Cubic Na6AgAuO2 from first principles

Na6AgAuO2 was modelled from Na3AuO (Pm-3m; itself made from K3AuO by substitution) by replacing 50% of the Au by Ag in an ordered pattern.

How was it computed?
VASP relaxed the cell in PBEsol, with PBE PAW potentials (O, Na_pv, Ag, Au), a 520 eV cutoff, Gaussian smearing of 0.02 eV. That geometry also served for the hybrid HSE06@PBE (GPAW). A copy was also relaxed with the machine-learned potential SevenNet-l3i5+D3(BJ).

Computing times, on virtual CPUs of a shared server
Method | k-points | One run
PBEsol (VASP) | 6×6×6 | not given
r2SCAN (VASP) | 6×6×6 | not given
HSE06@PBE (GPAW) | 3×3×3 | 2.2 min on 4 CPUs
SevenNet-l3i5+D3(BJ) | n/a | under 1 s on 1 CPU
One run is the wall time to compute the 10-atom cell from scratch, at fixed geometry with those k-points, plus any analysis of its bands, orbitals and charges, which differs between methods.

Where are the atoms?
Cubic, Fm-3m (No. 225), with a = 9.144 Å
O 8c (1/4, 1/4, 1/4)
Na 24d (0, 1/4, 1/4)
Ag 4a (0, 0, 0)
Au 4b (0, 0, 1/2)

What is known of its stability?
At 0 K, PBEsol finds no imaginary vibration at the zone centre.

What does the calculation predict?
Property | Method and value
Band gap (eV) | PBEsol gives 0.68, HSE06@PBE gives 1.21
Formation energy (eV/atom) | PBEsol gives −0.705, SevenNet-l3i5+D3(BJ) gives −0.774
Volume per atom (Å³) | PBEsol gives 19.12, SevenNet-l3i5+D3(BJ) gives 19.34
Bulk modulus (GPa) | PBEsol gives 33, SevenNet-l3i5+D3(BJ) gives 35
Harmonic-mean electron mass (m_e) | PBEsol gives 0.197
Harmonic-mean hole mass (m_e) | PBEsol gives 0.42

In PBEsol the gap is direct in this ordered cell; the valence edge is mainly O p and Ag s; the conduction edge is mainly Na s, Au p and Ag p. Local-orbital BLYP+D3(BJ) in the program SIESTA disagrees on the formation energy, giving −1.102 eV/atom.